NaBrCl2 (P63/mmc)

NaBrCl2 was derived from RbBrCl2 (P63/mmc) by replacing Rb by Na.

Structure relaxed by r2SCAN in our DFT code. Also run on that structure: the hybrid HSE06 (VASP). Relaxed separately: PBEsol (VASP) and the machine-learned potential PET-MAD-S 1.6.

Computing times, on virtual CPUs of a shared AMD EPYC server
Method | k-points | One run
r2SCAN (our DFT code) | 6×6×2 | 22 s on 1 CPU
PBEsol (VASP) | 6×6×2 | not given
rSCAN (GPAW) | 6×6×2 | not given
mTASK (VASP) | 6×6×2 | not given
HISS (our DFT code) | 3×3×1 | 24 s on 1 CPU
HSE06 (VASP) | 3×3×1 | not given
PET-MAD-S 1.6 | n/a | under 1 s on 1 CPU
One run is the wall time to compute the 8-atom cell from scratch, at fixed geometry with those k-points, plus any analysis of its bands, orbitals and charges, which differs between methods.

The cell's proportions changed by 25% as it relaxed. The formation energy's elemental references include the Br2 molecule.

Property | r2SCAN | HSE06 | PBEsol | PET-MAD-S 1.6
Band gap (eV) | 2.18 | 3.19 | 1.95 | n/a
Formation energy (eV/atom) | −1.120 | n/a | −1.017 | −1.121
Volume per atom (Å³) | 29.81 | n/a | 30.01 | 29.71
Mean static permittivity | 8.3 | n/a | 7.8 | n/a
Bulk modulus (GPa) | n/a | n/a | 15 | n/a
Harmonic-mean electron mass (m_e) | 0.664 | n/a | 0.645 | n/a

In r2SCAN the gap is direct; the valence edge is mainly Br p and Cl p; the conduction edge is mainly Br p and Cl p. mTASK in the program VASP disagrees on the harmonic-mean electron mass, giving 1.005 m_e.

At 0 K, r2SCAN finds a vibration that is very soft or unstable, though PBEsol in our DFT code finds no imaginary vibration at the zone centre.

The crystal is hexagonal (P63/mmc). Its primitive cell in POSCAR format:
NaBrCl2
1.0
4.2899 0 0
-2.1449 3.7151 0
0 0 14.9627
Cl Br Na
4 2 2
Direct
0.3333 0.6667 0.0891
0.6667 0.3333 0.9109
0.6667 0.3333 0.5891
0.3333 0.6667 0.4109
0.3333 0.6667 0.25
0.6667 0.3333 0.75
0 0 0
0 0 0.5

Na has 6 Cl at 2.81 Å.